Relaxed structures: TaNb5As2P4

One point defect at a time was put into TaNb5As2P4: As vacancy (site 1 of 2); As-on-Nb antisite (site 5 of 5); P-on-Ta antisite. The perfect cell has 48 atoms. Its lattice was held, and the atoms relaxed.

TaNb5As2P4 (P1), relaxed in r2SCAN:
48
Lattice="0 6.7511 0 6.7456 -3.3755 0 -1.6864 -1.6878 -17.3564" pbc="T T T"
As 0 -1.687 -15.418
As 3.373 -1.687 -15.418
As 0 1.688 -15.418
As 3.373 1.688 -15.418
Nb 5.06 -3.375 -14.385
Nb 1.687 0.001 -14.385
Nb 5.06 0.001 -14.385
Nb 1.687 3.376 -14.385
P 3.373 -3.376 -12.496
P 0 -0.001 -12.496
P 3.373 -0.001 -12.496
P 0 3.375 -12.496
Ta 1.686 -1.688 -11.566
Ta 5.059 -1.688 -11.566
Ta 1.686 1.687 -11.566
Ta 5.059 1.687 -11.566
P 5.059 -3.376 -9.672
P 1.687 0 -9.672
P 5.059 0 -9.672
P 1.687 3.375 -9.672
Nb 3.375 -1.688 -8.752
Nb 0.002 1.688 -8.752
Nb 3.375 1.688 -8.752
Nb 0.002 5.063 -8.752
As 1.688 -1.688 -6.748
As 5.061 -1.688 -6.748
As 1.688 1.688 -6.748
As 5.061 1.688 -6.748
Nb 0.001 0 -5.718
Nb 3.374 0 -5.718
Nb 0.001 3.375 -5.718
Nb 3.374 3.375 -5.718
P 3.372 -1.688 -3.824
P -0.001 1.688 -3.824
P 3.372 1.688 -3.824
P -0.001 5.063 -3.824
Nb 1.685 0 -2.89
Nb 5.058 0 -2.89
Nb 1.685 3.376 -2.89
Nb 5.058 3.376 -2.89
P -0.002 0 -0.983
P 3.371 0 -0.983
P -0.002 3.375 -0.983
P 3.371 3.375 -0.983
Nb 5.058 -1.687 -0.066
Nb 1.685 1.688 -0.066
Nb 5.058 1.688 -0.066
Nb 1.685 5.064 -0.066

TaNb5As2P4 (P1), relaxed in PBEsol:
48
Lattice="0 6.7153 0 6.7084 -3.3576 0 -1.6771 -1.6788 -17.1203" pbc="T T T"
As -0.002 -1.678 -15.209
As 3.353 -1.678 -15.209
As -0.002 1.679 -15.209
As 3.353 1.679 -15.209
Nb 5.03 -3.358 -14.195
Nb 1.676 0 -14.195
Nb 5.03 0 -14.195
Nb 1.676 3.358 -14.195
P 3.352 -3.358 -12.327
P -0.002 0 -12.327
P 3.352 0 -12.327
P -0.002 3.357 -12.327
Ta 1.674 -1.679 -11.412
Ta 5.028 -1.679 -11.412
Ta 1.674 1.679 -11.412
Ta 5.028 1.679 -11.412
P 5.031 -3.358 -9.533
P 1.677 0 -9.533
P 5.031 0 -9.533
P 1.677 3.358 -9.533
Nb 3.355 -1.679 -8.633
Nb 0.001 1.679 -8.633
Nb 3.355 1.679 -8.633
Nb 0.001 5.037 -8.633
As 1.679 -1.679 -6.65
As 5.033 -1.679 -6.65
As 1.679 1.679 -6.65
As 5.033 1.679 -6.65
Nb 0 0 -5.639
Nb 3.354 0 -5.639
Nb 0 3.358 -5.639
Nb 3.354 3.358 -5.639
P 3.355 -1.679 -3.767
P 0.001 1.679 -3.767
P 3.355 1.679 -3.767
P 0.001 5.037 -3.767
Nb 1.679 0 -2.856
Nb 5.033 0 -2.856
Nb 1.679 3.358 -2.856
Nb 5.033 3.358 -2.856
P 0.001 -0.001 -0.967
P 3.355 -0.001 -0.967
P 0.001 3.357 -0.967
P 3.355 3.357 -0.967
Nb 5.033 -1.678 -0.072
Nb 1.678 1.679 -0.072
Nb 5.033 1.679 -0.072
Nb 1.678 5.037 -0.072

A neutral As vacancy (site 1 of 2) in TaNb5As2P4 (P1), 48-atom cell, relaxed in r2SCAN:
47
Lattice="0 6.7511 0 6.7456 -3.3755 0 -1.6864 -1.6878 -17.3564" pbc="T T T"
As -0.001 -1.688 -15.418
As 3.371 -1.688 -15.42
As 0.002 1.688 -15.42
As 3.372 1.688 -15.419
Nb 5.058 -3.373 -14.383
Nb 1.686 0 -14.38
Nb 5.059 -0.002 -14.382
Nb 1.685 3.376 -14.378
P 3.378 -3.373 -12.486
P -0.005 0.002 -12.486
P 3.378 0 -12.485
P -0.005 3.374 -12.484
Ta 1.684 -1.688 -11.555
Ta 1.686 1.687 -11.552
Ta 5.055 -1.689 -11.547
Ta 5.058 1.688 -11.541
P 1.688 0.003 -9.661
P 1.687 3.372 -9.662
P 5.061 -3.4 -9.62
P 5.061 0.026 -9.62
Nb 3.368 -1.687 -8.733
Nb 0.006 1.688 -8.734
Nb 3.374 1.69 -8.746
Nb 0.006 5.063 -8.744
As 1.66 -1.687 -6.744
As 5.06 -1.684 -6.748
As 1.716 1.685 -6.741
Nb -0.006 0.007 -5.731
Nb 3.376 -0.009 -5.728
Nb -0.005 3.368 -5.734
Nb 3.382 3.381 -5.734
P 3.359 -1.689 -3.852
P 0.013 1.688 -3.853
P 3.398 1.688 -3.863
P -0.024 5.063 -3.862
Nb 1.686 -0.001 -2.91
Nb 5.058 -0.001 -2.897
Nb 1.686 3.376 -2.911
Nb 5.059 3.375 -2.895
P 0.001 -0.001 -0.995
P 3.371 0 -0.995
P 0.001 3.375 -0.995
P 3.371 3.375 -0.996
Nb 5.059 -1.687 -0.074
Nb 1.687 1.687 -0.072
Nb 5.058 1.688 -0.072
Nb 1.684 5.063 -0.073

A neutral As vacancy (site 1 of 2) in TaNb5As2P4 (P1), 48-atom cell, relaxed in PBEsol:
47
Lattice="0 6.7153 0 6.7084 -3.3576 0 -1.6771 -1.6788 -17.1203" pbc="T T T"
As -0.001 -1.679 -15.21
As 3.353 -1.679 -15.212
As 0.001 1.679 -15.212
As 3.353 1.679 -15.211
Nb 5.03 -3.356 -14.193
Nb 1.678 -0.001 -14.19
Nb 5.031 -0.002 -14.191
Nb 1.676 3.358 -14.188
P 3.359 -3.355 -12.316
P -0.004 0.002 -12.316
P 3.359 0 -12.315
P -0.004 3.356 -12.314
Ta 1.676 -1.679 -11.4
Ta 5.029 -1.68 -11.392
Ta 1.677 1.678 -11.398
Ta 5.031 1.679 -11.389
P 5.033 -3.381 -9.481
P 1.679 0.003 -9.517
P 5.033 0.025 -9.481
P 1.678 3.355 -9.518
Nb 3.349 -1.678 -8.616
Nb 0.006 1.679 -8.617
Nb 3.36 1.681 -8.61
Nb 0.002 5.036 -8.61
As 1.668 -1.678 -6.641
As 5.032 -1.676 -6.649
As 1.689 1.677 -6.638
Nb -0.013 -0.009 -5.656
Nb 3.366 0.008 -5.654
Nb 3.369 3.347 -5.659
Nb -0.013 3.367 -5.659
P 3.342 -1.68 -3.805
P 0.009 1.679 -3.807
P 3.379 1.679 -3.797
P -0.025 5.036 -3.797
Nb 1.677 0 -2.879
Nb 5.03 -0.005 -2.862
Nb 1.676 3.358 -2.881
Nb 5.032 3.362 -2.861
P 0.002 0 -0.981
P 3.351 0 -0.981
P 0.001 3.356 -0.981
P 3.351 3.357 -0.982
Nb 5.031 -1.678 -0.082
Nb 1.678 1.678 -0.08
Nb 5.03 1.679 -0.08
Nb 1.675 5.036 -0.081

A neutral As-on-Nb antisite (site 5 of 5) in TaNb5As2P4 (P1), 48-atom cell, relaxed in r2SCAN:
48
Lattice="0 6.7511 0 6.7456 -3.3755 0 -1.6864 -1.6878 -17.3564" pbc="T T T"
As 3.249 -1.719 -15.511
As 0.116 1.659 -15.512
As -0.04 -1.691 -15.424
As 3.406 1.681 -15.435
Nb 5.056 -3.361 -14.399
Nb 1.66 -0.007 -14.393
Nb 1.709 3.367 -14.391
As 5.05 -0.66 -14.126
P 3.382 -3.374 -12.466
P -0.009 0.005 -12.467
P 3.336 0.05 -12.47
P 0.035 3.427 -12.476
Ta 5.06 -1.665 -11.536
Ta 1.698 -1.644 -11.526
Ta 1.67 1.73 -11.526
Ta 5.057 1.746 -11.501
P 5.055 -3.343 -9.633
P 1.682 0.034 -9.641
P 5.055 0.029 -9.642
P 1.683 3.408 -9.642
Nb 3.37 -1.656 -8.727
Nb -0.003 1.718 -8.727
Nb 3.368 1.715 -8.728
Nb -0.001 5.092 -8.726
As 1.682 -1.667 -6.737
As 5.054 -1.668 -6.735
As 1.683 1.709 -6.736
As 5.055 1.708 -6.737
Nb -0.004 0.02 -5.719
Nb 3.369 0.019 -5.718
Nb -0.004 3.393 -5.72
Nb 3.368 3.392 -5.719
P 3.365 -1.673 -3.838
P -0.007 1.705 -3.832
P 3.368 1.702 -3.836
P -0.006 5.08 -3.838
Nb 1.677 0.01 -2.913
Nb 5.053 0.016 -2.915
Nb 1.679 3.392 -2.914
Nb 5.054 3.386 -2.915
P -0.005 -0.014 -1.003
P 3.365 0.003 -1.02
P -0.006 3.418 -1.007
P 3.365 3.382 -1.021
Nb 5.049 -1.699 -0.094
Nb 1.684 1.677 -0.091
Nb 5.021 1.711 -0.104
Nb 1.705 5.081 -0.102

A neutral As-on-Nb antisite (site 5 of 5) in TaNb5As2P4 (P1), 48-atom cell, relaxed in PBEsol:
48
Lattice="0 6.7153 0 6.7084 -3.3576 0 -1.6771 -1.6788 -17.1203" pbc="T T T"
As 3.226 -1.708 -15.306
As 0.122 1.652 -15.305
As -0.055 -1.696 -15.2
As 3.404 1.657 -15.21
Nb 5.027 -3.322 -14.213
Nb 1.651 -0.011 -14.201
Nb 1.702 3.346 -14.198
As 5.023 -0.595 -13.959
P 3.367 -3.347 -12.299
P -0.011 0.015 -12.3
P 3.321 0.054 -12.3
P 0.029 3.415 -12.306
Ta 5.031 -1.653 -11.379
Ta 1.687 -1.635 -11.377
Ta 1.663 1.721 -11.377
Ta 5.029 1.737 -11.349
P 5.026 -3.323 -9.493
P 1.673 0.035 -9.504
P 5.027 0.031 -9.502
P 1.673 3.391 -9.505
Nb 3.349 -1.645 -8.611
Nb -0.004 1.71 -8.61
Nb 3.348 1.708 -8.612
Nb -0.002 5.067 -8.611
As 1.673 -1.662 -6.64
As 5.025 -1.662 -6.638
As 1.673 1.697 -6.639
As 5.027 1.695 -6.641
Nb -0.005 0.016 -5.644
Nb 3.35 0.016 -5.643
Nb -0.005 3.373 -5.644
Nb 3.349 3.371 -5.643
P 3.346 -1.669 -3.779
P -0.007 1.691 -3.775
P 3.35 1.689 -3.777
P -0.006 5.049 -3.779
Nb 1.67 0.006 -2.877
Nb 5.026 0.011 -2.877
Nb 1.671 3.37 -2.877
Nb 5.026 3.365 -2.878
P -0.005 -0.018 -0.989
P 3.347 -0.003 -1
P -0.006 3.392 -0.99
P 3.347 3.359 -1.001
Nb 5.024 -1.697 -0.096
Nb 1.673 1.662 -0.092
Nb 4.999 1.699 -0.107
Nb 1.69 5.052 -0.103

A neutral P-on-Ta antisite in TaNb5As2P4 (P1), 48-atom cell, relaxed in r2SCAN:
48
Lattice="0 6.7511 0 6.7456 -3.3755 0 -1.6864 -1.6878 -17.3564" pbc="T T T"
As 0.017 -1.688 -15.439
As 3.373 -1.688 -15.408
As -0.001 1.688 -15.407
As 3.353 1.689 -15.439
Nb 5.055 -3.389 -14.375
Nb 1.684 -0.001 -14.371
Nb 5.059 0.013 -14.377
Nb 1.684 3.376 -14.37
P 3.344 -3.343 -12.478
P 0.028 0.025 -12.47
P 3.345 -0.034 -12.48
P 0.027 3.349 -12.469
P 5.033 1.687 -12.362
Ta 1.672 -1.686 -11.525
Ta 5.061 -1.688 -11.503
Ta 1.699 1.689 -11.533
P 5.063 -3.369 -9.7
P 5.063 -0.005 -9.696
P 1.689 0.003 -9.627
P 1.69 3.373 -9.628
Nb 3.401 -1.684 -8.719
Nb -0.022 1.686 -8.718
Nb 3.381 1.685 -8.709
Nb 0.001 5.064 -8.714
As 1.689 -1.687 -6.733
As 5.063 -1.688 -6.709
As 1.687 1.687 -6.732
As 5.064 1.69 -6.72
Nb 0.009 0 -5.689
Nb 3.369 0.002 -5.691
Nb 0.008 3.376 -5.691
Nb 3.368 3.375 -5.692
P 3.373 -1.687 -3.808
P 0 1.688 -3.808
P 3.374 1.687 -3.808
P -0.001 5.063 -3.807
Nb 1.686 0 -2.879
Nb 5.059 0 -2.878
Nb 1.686 3.375 -2.879
Nb 5.058 3.374 -2.878
P 0 -0.001 -0.977
P 3.368 -0.001 -0.976
P -0.001 3.376 -0.978
P 3.375 3.374 -0.977
Nb 5.059 -1.684 -0.062
Nb 1.685 1.693 -0.061
Nb 5.058 1.684 -0.062
Nb 1.683 5.059 -0.061

A neutral P-on-Ta antisite in TaNb5As2P4 (P1), 48-atom cell, relaxed in PBEsol:
48
Lattice="0 6.7153 0 6.7084 -3.3576 0 -1.6771 -1.6788 -17.1203" pbc="T T T"
As 0.017 -1.68 -15.224
As 3.357 -1.68 -15.195
As 0 1.679 -15.195
As 3.34 1.679 -15.224
Nb 5.031 -3.371 -14.181
Nb 1.679 -0.001 -14.18
Nb 5.033 0.011 -14.181
Nb 1.678 3.356 -14.178
P 3.332 -3.332 -12.296
P 0.024 0.026 -12.298
P 3.333 -0.028 -12.298
P 0.023 3.331 -12.296
P 5.031 1.678 -12.147
Ta 1.668 -1.677 -11.374
Ta 5.03 -1.68 -11.364
Ta 1.687 1.679 -11.375
P 5.03 -3.376 -9.588
P 5.03 0.02 -9.586
P 1.677 0.002 -9.485
P 1.678 3.357 -9.487
Nb 3.383 -1.676 -8.613
Nb -0.03 1.678 -8.611
Nb 3.358 1.676 -8.594
Nb -0.004 5.038 -8.598
As 1.68 -1.678 -6.641
As 5.031 -1.678 -6.621
As 1.672 1.679 -6.639
As 5.032 1.681 -6.625
Nb 0.005 -0.001 -5.616
Nb 3.348 0.002 -5.617
Nb 0.004 3.36 -5.618
Nb 3.347 3.357 -5.617
P 3.354 -1.678 -3.752
P 0 1.679 -3.752
P 3.354 1.679 -3.75
P -0.001 5.036 -3.75
Nb 1.677 0 -2.844
Nb 5.031 0 -2.843
Nb 1.677 3.357 -2.843
Nb 5.031 3.357 -2.844
P 0 -0.001 -0.96
P 3.35 -0.001 -0.96
P 0 3.358 -0.961
P 3.358 3.357 -0.96
Nb 5.032 -1.674 -0.065
Nb 1.676 1.684 -0.064
Nb 5.032 1.675 -0.065
Nb 1.675 5.032 -0.064
